Zr2Mo2C3Si (P63mc)

The starting structure is that of Nb4C3Si (P6_3/mmc), with Nb replaced by equal parts of Zr and Mo in one ordered arrangement.

How was it computed?
Structure relaxed by r2SCAN in our DFT code. Relaxed separately: PBEsol (our DFT code) and the machine-learned potential PET-MAD-S 1.6.

Computing times, on virtual CPUs of a shared Intel Xeon (Granite Rapids) server
Method | k-points | One run
r2SCAN (our DFT code) | 12×12×2 | 2.4 min on 2 CPUs
r2SCAN (VASP) | 12×12×2 | not given
PBEsol (our DFT code) | 12×12×2 | 2.5 min on 1 CPU
r2SCAN (our DFT code, second run) | 12×12×2 | 2.6 min on 1 CPU
PET-MAD-S 1.6 | n/a | under 1 s on 1 CPU
One run is the wall time to compute the 16-atom cell from scratch, at fixed geometry with those k-points, plus any analysis of its bands, orbitals and charges, which differs between methods.

The density of states is a broadened average over interpolated bands, and can be 20% or more from the value at the Fermi level itself. The formation energy's elemental references include diamond-cubic C.

What does the calculation predict?
Property | r2SCAN | PBEsol | PET-MAD-S 1.6
Formation energy (eV/atom) | −0.543 | −0.540 | −0.529
Volume per atom (Å³) | 12.88 | 12.60 | 12.94
Bulk modulus (GPa) | n/a | 239 | 198
Density of states within 0.4 eV of E_F (states/eV per atom) | 0.36 | 0.37 | n/a
Shear modulus (GPa) | n/a | 144 | 114
Debye temperature from elasticity (K) | n/a | 635 | 567

It has no band gap in r2SCAN.

What is known of its stability?
At 0 K, PBEsol finds no imaginary vibration at the zone centre, though PET-MAD-S 1.6 finds it unstable, with imaginary vibration in a supercell of 64 atoms (down to 112i cm⁻¹).

Where are the atoms?
The crystal is hexagonal (P63mc). Its primitive cell in extended XYZ format, in Å:
16
Lattice="0 1.6028 -2.7762 0 1.6028 2.7762 23.1497 0 0" pbc="T T T"
C 0.088 0 0
C 11.662 0 0
C 20.436 1.603 0.925
C 2.517 1.603 -0.925
C 8.861 1.603 -0.925
C 14.092 1.603 0.925
Si 17.508 1.603 -0.925
Si 5.933 1.603 0.925
Zr 21.825 1.603 -0.925
Zr 10.25 1.603 0.925
Zr 3.789 0 0
Zr 15.364 0 0
Mo 1.334 1.603 0.925
Mo 12.908 1.603 -0.925
Mo 19.314 0 0
Mo 7.74 0 0